Relaxed structures: Y2SbTe2S

In Y2SbTe2S, every Sb atom was replaced by P, As or Nb. Each began in the structure of Y2SbTe2S, and the atoms and the lattice relaxed within its symmetry.

Y2AsTe2S (P-3m1), unstable to distortion according to a learned potential, relaxed in PBE (VASP):
{"group": "P-3m1", "cell": {"a": 3.949, "c": 11.373}, "sites": [["As", "1b", 0, 0, 0.5], ["S", "1a", 0, 0, 0], ["Te", "2d", "1/3", "2/3", 0.3239], ["Y", "2d", "1/3", "2/3", 0.8677]]}

Y2NbTe2S (P-3m1), unstable to distortion according to a learned potential, relaxed in PBE (VASP):
{"group": "P-3m1", "cell": {"a": 3.905, "c": 10.997}, "sites": [["Nb", "1b", 0, 0, 0.5], ["S", "1a", 0, 0, 0], ["Te", "2d", "1/3", "2/3", 0.337], ["Y", "2d", "1/3", "2/3", 0.8643]]}

Y2NbTe2S (P-3m1), held on the lattice of Y2SbTe2S, relaxed in r2SCAN (VASP):
{"group": "P-3m1", "cell": {"a": 3.991, "c": 12.255}, "sites": [["Nb", "1b", 0, 0, 0.5], ["S", "1a", 0, 0, 0], ["Te", "2d", "1/3", "2/3", 0.3478], ["Y", "2d", "1/3", "2/3", 0.8692]]}

Y2NbTe2S (P-3m1), held on the lattice of Y2SbTe2S, relaxed in PBE (VASP):
{"group": "P-3m1", "cell": {"a": 3.972, "c": 12.174}, "sites": [["Nb", "1b", 0, 0, 0.5], ["S", "1a", 0, 0, 0], ["Te", "2d", "1/3", "2/3", 0.3464], ["Y", "2d", "1/3", "2/3", 0.8691]]}
